Crystal record: Cd2ZnS2Te (Cm)

The starting structure is that of CdS (F-43m), with 1/3 of the Cd replaced by Zn and 1/3 of the S replaced by Te in one ordered arrangement.

Method
Our DFT code relaxed the cell in HSE06, with our DFT code's soft PAW datasets, plane waves to 420 eV, Gaussian smearing of 0.02 eV. That geometry also served for the hybrid HISS+SOC (our DFT code). A copy was also relaxed with r2SCAN (our DFT code).

Computing times, on virtual CPUs of a shared AMD EPYC server
Method | k-points | One run
HSE06 (our DFT code) | 6×5×6 | 77 s on 4 CPUs
HSE06 (VASP) | 4×3×4 | not given
r2SCAN (our DFT code) | 6×5×6 | 83 s on 1 CPU
HISS+SOC (our DFT code) | 3×3×3 | 3.9 min on 2 CPUs
One run is the wall time to compute the 6-atom cell from scratch, at fixed geometry with those k-points, plus any analysis of its bands, orbitals and charges, which differs between methods. Semilocal runs correct the energies, forces and stresses of HSE06 (VASP) for a coarse k-mesh, and a single run's time leaves them out.

The formation energy's elemental references include the S8 molecule. HISS is a doubly range-separated hybrid on PBE, with exact exchange only at middle range.

Structure
data_Cd2ZnS2Te
_symmetry_space_group_name_H-M 'Cm'
_symmetry_Int_Tables_number 8
_cell_length_a 13.977
_cell_length_b 4.185
_cell_length_c 5.937
_cell_angle_alpha 90
_cell_angle_beta 114.46
_cell_angle_gamma 90
loop_
_atom_site_label
_atom_site_fract_x
_atom_site_fract_y
_atom_site_fract_z
S1 0.5102 0 0.7454
S2 0.162 0 0.4381
Zn1 0.6533 0 0.6365
Cd1 0.0166 0 0.0004
Cd2 0.3318 0 0.3728
Te1 0.8261 0 0.0568

Zn has 3 S at 2.34 to 2.43 and 1 Te at 2.66 Å.

Properties
Band gap (eV): HSE06 gives 1.41, r2SCAN gives 0.98, HISS+SOC gives 1.74
Formation energy (eV/atom): HSE06 gives −0.724, r2SCAN gives −0.733
Volume per atom (Å³): HSE06 gives 26.34, r2SCAN gives 26.12
Harmonic-mean electron mass (m_e): r2SCAN gives 0.132

In HSE06 the gap is nearly direct; the valence edge is mainly Te p; the conduction edge is mainly Cd s, S s and Zn s. LDA in the program GPAW disagrees on the band gap, giving 0.29 eV. Local-orbital LDA in the program CP2K disagrees on the band gap, giving 0.30 eV.

Stability
At 0 K, PBEsol in our DFT code finds no imaginary vibration at the zone centre.